Relaxed structures: FeCoPt2

Films of FeCoPt2 with (110) faces were cut to different thicknesses. Each has the bulk's composition, and bare surfaces. Indices refer to the conventional cell of the ordered crystal (Pmmm). On the tetragonal axes of the simpler crystal in which Fe and Co aren't told apart, (110) is of the type {101}. The in-plane lattice was held at the bulk's, and all atoms relaxed.

The (110) surface of FeCoPt2 (Pmmm), 4.4 Å film, spin-polarized, relaxed in PBE (Quantum ESPRESSO):
8
Lattice="5.3531 0 0 0 4.557 0 0 0 15.1949" pbc="T T F"
Pt 1.333 0.821 6.425
Pt 4.02 0.821 6.425
Co 0 3.035 6.648
Fe 2.677 3.08 6.599
Co 0 1.371 8.547
Fe 2.677 1.327 8.596
Pt 1.333 3.585 8.77
Pt 4.02 3.585 8.77

The (110) surface of FeCoPt2 (Pmmm), 6.6 Å film, spin-polarized, relaxed in PBE (Quantum ESPRESSO):
12
Lattice="5.3531 0 0 0 4.557 0 0 0 17.3898" pbc="T T F"
Pt 1.328 0.795 6.506
Pt 4.025 0.795 6.506
Co 0 3.005 6.545
Fe 2.677 3.031 6.494
Co 0 1.418 8.695
Fe 2.677 1.418 8.695
Pt 1.332 3.697 8.695
Pt 4.021 3.697 8.695
Co 0 4.389 10.845
Pt 1.328 2.041 10.884
Pt 4.025 2.041 10.884
Fe 2.677 4.362 10.896

The (110) surface of FeCoPt2 (Pmmm), 8.8 Å film, spin-polarized, relaxed in PBE (Quantum ESPRESSO):
16
Lattice="5.3531 0 0 0 4.557 0 0 0 19.5847" pbc="T T F"
Pt 1.329 0.764 6.471
Pt 4.024 0.764 6.471
Fe 2.677 3.014 6.505
Co 0 2.976 6.561
Co 0 1.445 8.597
Fe 2.677 1.418 8.641
Pt 1.329 3.708 8.713
Pt 4.025 3.708 8.713
Pt 1.329 2.117 10.871
Pt 4.025 2.117 10.871
Fe 2.677 4.406 10.943
Co 0 4.379 10.988
Co 0 2.848 13.023
Pt 1.329 0.503 13.114
Pt 4.024 0.503 13.114
Fe 2.677 2.811 13.08
